Relaxed structures: Sc3Fe2RuSi3

Biaxial strain was applied to Sc3Fe2RuSi3 in the (001) plane. Positive strain is tensile. Indices refer to the conventional cell of the ordered crystal (Amm2). On the hexagonal axes of the simpler crystal in which Fe and Ru aren't told apart, (001) is of the type {11-20}. The atoms and the rest of the lattice relaxed, so that the only stress is the imposed one.

Sc3Fe2RuSi3 (Amm2), -1.2% biaxial strain in the (001) plane, spin-polarized, relaxed in PBEsol (VASP):
{"group": "Amm2", "cell": {"a": 3.343, "b": 11.307, "c": 6.775}, "sites": [["Fe", "4e", 0.5, 0.1251, 0.8734], ["Ru", "2b", 0.5, 0, 0.2468], ["Sc", "2a", 0, 0, 0.6017], ["Sc", "4d", 0, 0.2015, 0.2058], ["Si", "2a", 0, 0, 0.9882], ["Si", "4e", 0.5, 0.1697, 0.5023]]}

Sc3Fe2RuSi3 (Amm2), -2.4% biaxial strain in the (001) plane, spin-polarized, relaxed in PBEsol (VASP):
{"group": "Amm2", "cell": {"a": 3.302, "b": 11.17, "c": 6.842}, "sites": [["Fe", "4e", 0.5, 0.1255, 0.8727], ["Ru", "2b", 0.5, 0, 0.2467], ["Sc", "2a", 0, 0, 0.6051], ["Sc", "4d", 0, 0.202, 0.2067], ["Si", "2a", 0, 0, 0.9885], ["Si", "4e", 0.5, 0.17, 0.5004]]}

Sc3Fe2RuSi3 (Amm2), -3.6% biaxial strain in the (001) plane, spin-polarized, relaxed in PBEsol (VASP):
{"group": "Amm2", "cell": {"a": 3.261, "b": 11.033, "c": 6.917}, "sites": [["Fe", "4e", 0.5, 0.1259, 0.8722], ["Ru", "2b", 0.5, 0, 0.2465], ["Sc", "2a", 0, 0, 0.609], ["Sc", "4d", 0, 0.2026, 0.2073], ["Si", "2a", 0, 0, 0.9893], ["Si", "4e", 0.5, 0.1701, 0.4981]]}

Sc3Fe2RuSi3 (Amm2), -3.6% biaxial strain in the (001) plane, other dimensions held, spin-polarized, relaxed in PBEsol (VASP):
{"group": "Amm2", "cell": {"a": 3.261, "b": 11.033, "c": 6.713}, "sites": [["Fe", "4e", 0.5, 0.126, 0.8717], ["Ru", "2b", 0.5, 0, 0.2474], ["Sc", "2a", 0, 0, 0.6028], ["Sc", "4d", 0, 0.202, 0.2074], ["Si", "2a", 0, 0, 0.9876], ["Si", "4e", 0.5, 0.1701, 0.502]]}
